Computed properties of YbMg2SbBi (P3m1)

The starting structure is that of YbMg2Bi2 (P-3m1), with 1/2 of the Bi replaced by Sb in one ordered arrangement.

The geometry is from PBEsol (VASP, 450 eV cutoff) under symmetry constraints. Single-point runs followed with the hybrid HSE06+D3(BJ) (VASP). Values from the machine-learned potential MACE-MPA-0 follow a separate relaxation.

Computing times, on virtual CPUs of a shared server
Method | k-points | One run
PBEsol (VASP) | 6×6×4 | 53 s on 1 CPU
r2SCAN+rVV10 (VASP) | 6×6×4 | 5.8 min on 2 CPUs
HSE06+D3(BJ) (VASP) | 4×4×2 | 5.4 min on 2 CPUs
MACE-MPA-0 | n/a | under 1 s on 1 CPU
One run is the wall time to compute the 5-atom cell from scratch, at fixed geometry with those k-points, plus any analysis of its bands, orbitals and charges, which differs between methods.

Spin-orbit coupling is left out of the properties listed below, though the crystal holds Bi. PBEsol: The 4f electrons are frozen in the core as in Yb2+, so there are no 4f levels or moments. HSE06+D3(BJ): The 4f electrons are frozen in the core as in Yb2+, so there are no 4f levels or moments. PBEsol (VASP): With the Yb_2 pseudopotential, volumes can be far from those in all-electron runs with the same functional: YbO's is 5% smaller and YbF2's over 10% smaller, while YbS's is 4% larger.

data_YbMg2SbBi
_symmetry_space_group_name_H-M 'P3m1'
_symmetry_Int_Tables_number 156
_cell_length_a 4.664
_cell_length_b 4.664
_cell_length_c 7.452
_cell_angle_alpha 90
_cell_angle_beta 90
_cell_angle_gamma 120
loop_
_atom_site_label
_atom_site_fract_x
_atom_site_fract_y
_atom_site_fract_z
Mg1 0.6667 0.3333 0.3726
Mg2 0.3333 0.6667 0.6343
Sb1 0.6667 0.3333 0.7626
Yb1 0 0 0.998
Bi1 0.3333 0.6667 0.2326

Method | Band gap (eV) | Formation energy (eV/atom) | Volume per atom (Å³) | Bulk modulus (GPa)
PBEsol | 0.54 | −0.656 | 28.07 | 42
HSE06+D3(BJ) | 1.07 | n/a | n/a | n/a
MACE-MPA-0 | n/a | −0.619 | 29.79 | 41

In PBEsol the valence edge is mainly Bi p and Sb p. In ABINIT, PBEsol gives a band gap of 0.00 eV and a formation energy of −0.573 eV/atom. All-electron LDA (VWN) in the program FLEUR disagrees on the band gap, giving 0.00 eV.

At 0 K, PBEsol finds no imaginary vibration at the zone centre.